Relaxed structures: BaAl2Si2O8

In BaAl2Si2O8, every Al atom was replaced by Sc, Ga or In. Each began in the structure of BaAl2Si2O8, and the atoms and the lattice relaxed within its symmetry.

BaIn2Si2O8 (P-3), unstable to distortion according to a learned potential, relaxed in PBEsol (Quantum ESPRESSO):
{"group": "P-3", "cell": {"a": 5.477, "c": 8.389}, "sites": [["Ba", "1a", 0, 0, 0], ["In", "2d", "1/3", "2/3", 0.3074], ["O", "2d", "1/3", "2/3", 0.5425], ["O", "6g", 0.0326, 0.4104, 0.8032], ["Si", "2d", "1/3", "2/3", 0.7339]]}

BaSc2Si2O8 (P-3), held on the lattice of BaAl2Si2O8, relaxed in PBEsol (Quantum ESPRESSO):
{"group": "P-3", "cell": {"a": 5.293, "c": 7.842}, "sites": [["Ba", "1a", 0, 0, 0], ["O", "2d", "1/3", "2/3", 0.5436], ["O", "6g", 0.0204, 0.4126, 0.8161], ["Sc", "2d", "1/3", "2/3", 0.3021], ["Si", "2d", "1/3", "2/3", 0.7474]]}
